Crystal record: PbMn3SnO9 (Cc)

The starting structure is that of V3Pb2O9 (Cc), with V replaced by Mn, and the Pb on one of its sites replaced by Sn.

VASP relaxed the atoms and the lattice in PBE+U, with PBE PAW potentials (O, Mn_pv, Sn_d, Pb_d), a 520 eV cutoff, Gaussian smearing of 0.05 eV, U = 3.9 eV on Mn d and 4×4×4 k-points along the computed cell's own vectors. r2SCAN was run once at that geometry, with no U, from the same starting spins. The spins are collinear and spin–orbit coupling is left out, so no moment has an orbital part. An atom's moment is the part within a sphere round it, so the atoms' moments needn't add up to the cell's. In a test, such moments on V to Ni lay typically 0.2 to 0.4 μB from measured ordered moments. In a test, a search of spin orders like the one below ended with antiparallel spins for three in four known antiferromagnets, and with parallel ones for seven in eight ferromagnets.

Computing times, on virtual CPUs of a shared Intel Xeon server
Method | k-points | Work | Runs | Total CPU time
PBE+U (VASP) | 4×4×4 | 1 cell of 28 atoms, relaxed | 8 | 20 h
r2SCAN (VASP) | 4×4×4 | 1 cell of 28 atoms, fixed geometry | 1 | 5.6 h
A total includes any relaxation, mostly from another method's geometry, and further runs for band edges, spin states, other properties or references, whose cells and meshes can differ.

A machine-learned potential finds that the relaxed structure, once disturbed, distorts and gains about 186 meV per atom or more. In a metal, r2SCAN tends to overstate moments. The PBE+U formation energy is against the pure elements, each relaxed by the same method but with no U on Mn. It includes the fitted corrections of Wang et al. (2021) that the Materials Project uses: −0.687 eV for each O and −1.668 eV for each Mn. In a test on known compounds, such values lay typically 0.05 eV per atom from measured enthalpies, and over 0.18 in one case of ten. It doesn't show whether the crystal is stable against other compounds.

Property | Method and value
Net spin moment of the 28-atom cell | PBE+U gives 14.00 μB, r2SCAN gives 14.00 μB
Formation energy | PBE+U gives −1.511 eV/atom
Volume | PBE+U gives 13.71 Å³ per atom

In PBE+U the state given has parallel spins, and no gap or one of under 0.1 eV. Its spins started with sizes of 5 μB on Mn. The crystal was first relaxed from a start with parallel spins, and two other patterns of signs were then tried at that geometry. The first state is the one given. The nearest other had antiparallel spins that don't cancel, with a net moment of 10.64 μB for this cell, and lay 37 meV per atom of Mn above it. An order that wasn't tried may lie lower. The relaxation kept the symmetry of the atoms and their starting spins. Any distortions of under 0.02 Å were then averaged out.

The crystal is monoclinic (Cc). Its 28-atom cell in fractional coordinates:
a, b, c = 9.19, 9.19, 6.918 Å; α, β, γ = 102.93°, 102.93°, 129.5°
O 0.5985 0.0173 0.9907
O 0.0173 0.5985 0.4907
O 0.387 0.9309 0.4944
O 0.9309 0.387 0.9944
O 0.2034 0.7814 0.9901
O 0.7814 0.2034 0.4901
O 0.3451 0.2904 0.5278
O 0.2904 0.3451 0.0278
O 0.0007 0.8023 0.2662
O 0.8023 0.0007 0.7662
O 0.2159 0.0139 0.7458
O 0.0139 0.2159 0.2458
O 0.4727 0.1948 0.2525
O 0.1948 0.4727 0.7525
O 0.6477 0.6134 0.4623
O 0.6134 0.6477 0.9623
O 0.5 0.7773 0.2409
O 0.7773 0.5 0.7409
Mn 0.4905 0.9866 0.2428
Mn 0.9866 0.4905 0.7428
Mn 0.4057 0.5609 0
Mn 0.5609 0.4057 0.5
Mn 0.1614 0.8445 0.5055
Mn 0.8445 0.1614 0.0055
Sn 0.1091 0.9424 0.0011
Sn 0.9424 0.1091 0.5011
Pb 0.6802 0.4186 0.0355
Pb 0.4186 0.6802 0.5355

Spin moments in μB, in the same order of atoms:
PBE+U: −0.07 −0.07 −0.09 −0.09 −0.10 −0.10 −0.05 −0.05 −0.11 −0.11 −0.12 −0.12 −0.10 −0.10 −0.06 −0.06 −0.10 −0.10 3.83 3.83 1.95 1.95 2.02 2.02 −0.15 −0.15 0.00 0.00
r2SCAN: 0.00 0.00 −0.03 −0.03 −0.01 −0.01 0.05 0.05 −0.04 −0.04 −0.05 −0.05 −0.05 −0.05 0.03 0.03 −0.04 −0.04 3.63 3.63 1.65 1.65 1.70 1.70 −0.10 −0.10 0.01 0.01